Monoclinic MgPbSn4Se5S from first principles

MgPbSn4Se5S was derived from MgPbSn4Se6 (P2/m; itself made from PbSn2Se3 by substitution) by replacing 16.7% of the Se by S in an ordered pattern.

Structure relaxed by PBEsol in our DFT code. Relaxed separately: the machine-learned potential MACE-MPA-0 and r2SCAN (our DFT code).

Computing times, on virtual CPUs of a shared AMD EPYC server
Method | k-points | One run
PBEsol (our DFT code) | 4×6×3 | 85 s on 1 CPU
r2SCAN (our DFT code) | 4×6×3 | 88 s on 1 CPU
HSE06 (VASP) | 2×3×2 | not given
MACE-MPA-0 | n/a | under 1 s on 1 CPU
One run is the wall time to compute the 12-atom cell from scratch, at fixed geometry with those k-points, plus any analysis of its bands, orbitals and charges, which differs between methods.

Spin-orbit coupling is left out of the properties listed below, though the crystal holds Pb. The formation energy's elemental references include the S8 molecule.

data_MgPbSn4Se5S
_symmetry_space_group_name_H-M 'Pm'
_symmetry_Int_Tables_number 6
_cell_length_a 7.281
_cell_length_b 4.155
_cell_length_c 10.141
_cell_angle_alpha 90
_cell_angle_beta 91.06
_cell_angle_gamma 90
loop_
_atom_site_label
_atom_site_fract_x
_atom_site_fract_y
_atom_site_fract_z
Mg1 0.0156 0 0.9835
S1 0.1359 0.5 0.8532
Se1 0.307 0 0.162
Se2 0.0004 0 0.5019
Se3 0.6888 0 0.8407
Se4 0.8399 0.5 0.1586
Se5 0.4947 0.5 0.5069
Sn1 0.1643 0.5 0.3325
Sn2 0.3392 0 0.6648
Sn3 0.6797 0 0.3228
Sn4 0.8459 0.5 0.677
Pb1 0.4886 0.5 0.9961

Property | PBEsol | MACE-MPA-0 | r2SCAN
Band gap (eV) | 0.00 | n/a | 0.12
Formation energy (eV/atom) | −0.575 | −0.568 | −0.609
Volume per atom (Å³) | 25.57 | 27.24 | 27.03
Bulk modulus (GPa) | 46 | n/a | 29
Shear modulus (GPa) | 24 | n/a | 18
Debye temperature from elasticity (K) | 223 | n/a | 196

It has no band gap in PBEsol.

At 0 K, PBEsol finds no imaginary vibration at the zone centre, though MACE-MPA-0 finds almost no stiffness against one strain.